Relaxed structures: Zr2Au

In Zr2Au, every Zr atom was replaced by Mn or Hf. Each began in the structure of Zr2Au, and the atoms and the lattice relaxed within its symmetry.

Zr2Au (I4/mmm), relaxed in PBEsol (VASP):
{"group": "I4/mmm", "cell": {"a": 3.265, "c": 11.531}, "sites": [["Au", "2a", 0, 0, 0], ["Zr", "4e", 0, 0, 0.3403]]}

Mn2Au (I4/mmm), spin-polarized, not the ground state, relaxed in PBEsol (VASP):
{"group": "I4/mmm", "cell": {"a": 2.789, "c": 11.153}, "sites": [["Au", "2a", 0, 0, 0], ["Mn", "4e", 0, 0, 0.3268]]}
